Relaxed structures: ZrP

In ZrP, every P atom was replaced by C, N or Sb. Each began in the structure of ZrP, and the atoms and the lattice relaxed within its symmetry.

ZrP (Fm-3m), relaxed in PBEsol (VASP):
{"group": "Fm-3m", "cell": {"a": 5.236}, "sites": [["P", "4a", 0, 0, 0], ["Zr", "4b", 0, 0, 0.5]]}

ZrP (Fm-3m), relaxed in LDA (Quantum ESPRESSO):
{"group": "Fm-3m", "cell": {"a": 5.202}, "sites": [["P", "4a", 0, 0, 0], ["Zr", "4b", 0, 0, 0.5]]}

ZrSb (Fm-3m), unstable to distortion according to a learned potential, relaxed in PBEsol (VASP):
{"group": "Fm-3m", "cell": {"a": 5.779}, "sites": [["Sb", "4a", 0, 0, 0], ["Zr", "4b", 0, 0, 0.5]]}

ZrSb (Fm-3m), unstable to distortion according to a learned potential, relaxed in LDA (Quantum ESPRESSO):
{"group": "Fm-3m", "cell": {"a": 5.734}, "sites": [["Sb", "4a", 0, 0, 0], ["Zr", "4b", 0, 0, 0.5]]}

ZrSb (Fm-3m), unstable to distortion according to a learned potential, relaxed in r2SCAN (VASP):
{"group": "Fm-3m", "cell": {"a": 5.846}, "sites": [["Sb", "4a", 0, 0, 0], ["Zr", "4b", 0, 0, 0.5]]}
